Relaxed structures: BAs

Sheets with different numbers of (0001) layers were taken from layered BAs, stacked as in the bulk. Each sheet stands free in vacuum, and its atoms and in-plane lattice relaxed.

BAs (P-6m2), relaxed in rev-vdW-DF2 (Quantum ESPRESSO):
{"group": "P-6m2", "cell": {"a": 3.371, "c": 7.409}, "sites": [["As", "1c", "1/3", "2/3", 0], ["As", "1f", "2/3", "1/3", 0.5], ["B", "1a", 0, 0, 0], ["B", "1d", "1/3", "2/3", 0.5]]}

A sheet of BAs (P-6m2), 1 layer, relaxed in rev-vdW-DF2 (Quantum ESPRESSO):
2
Lattice="3.3708 0 0 -1.6854 2.9192 0 0 0 13" pbc="T T F"
B 0 0 6.5
As 0 1.946 6.5

A sheet of BAs (P-6m2), 2 layers, relaxed in rev-vdW-DF2 (Quantum ESPRESSO):
4
Lattice="3.371 0 0 -1.6855 2.9194 0 0 0 16.6829" pbc="T T F"
B 0 0 6.446
As 0 1.946 6.471
As 1.686 0.973 10.243
B 0 1.946 10.206

A sheet of BAs (P-6m2), 3 layers, relaxed in rev-vdW-DF2 (Quantum ESPRESSO):
6
Lattice="3.3712 0 0 -1.6856 2.9195 0 0 0 20.3659" pbc="T T F"
B 0 0 6.414
As 0 1.946 6.438
As 1.686 0.973 10.183
B 0 1.946 10.183
As 0 1.946 13.928
B 0 0 13.952
